Computed properties of Pt2Pd3VSi3 (Pm)

Pt2Pd3VSi3 was derived from Pt2Pd3NiSi3 (Pm; itself made from Pt2Si by substitution) by replacing Ni by V.

How was it computed?
We optimised the atoms and lattice with plane-wave PBEsol in VASP, keeping the symmetry. For comparison we relaxed it with the machine-learned potential PET-OMat-S.

Computing times, on virtual CPUs of a shared server
Method | k-points | One run
PBEsol (VASP) | 6×10×6 | 3.5 min on 6 CPUs
PET-OMat-S | n/a | under 1 s on 1 CPU
One run is the wall time to compute the 9-atom cell from scratch, at fixed geometry with those k-points, plus any analysis of its bands, orbitals and charges, which differs between methods.

The density of states is a broadened average over interpolated bands, and can be 20% or more from the value at the Fermi level itself. The spins were started parallel, and another order may lie lower.

Where are the atoms?
The crystal is monoclinic, Pm (No. 6), with a = 6.285 Å, b = 3.627 Å, c = 6.367 Å, β = 118.7°. Its sites are Si 1a (0.676, 0, 0.336), 1a (0.321, 0, 0.667), 1b (0.994, 1/2, 0.988); V 1b (0.404, 1/2, 0.400); Pd 1b (0.611, 1/2, 0.015), 1a (0.005, 0, 0.256), 1a (0.724, 0, 0.731); Pt 1b (0.999, 1/2, 0.598), 1a (0.266, 0, 0.010).

What is known of its stability?
At 0 K, PET-OMat-S finds no imaginary vibration in a supercell of 72 atoms.

What does the calculation predict?
Property | PBEsol | PET-OMat-S
Formation energy (eV/atom) | −0.629 | −0.584
Spin moment per atom (μB) | 0.26 | n/a
Volume per atom (Å³) | 14.15 | 14.65
Bulk modulus (GPa) | n/a | 173
Density of states at E_F (states/eV per atom) | 0.52 | n/a

It has no band gap in PBEsol, and the states at the Fermi level are mainly V d and Pd d.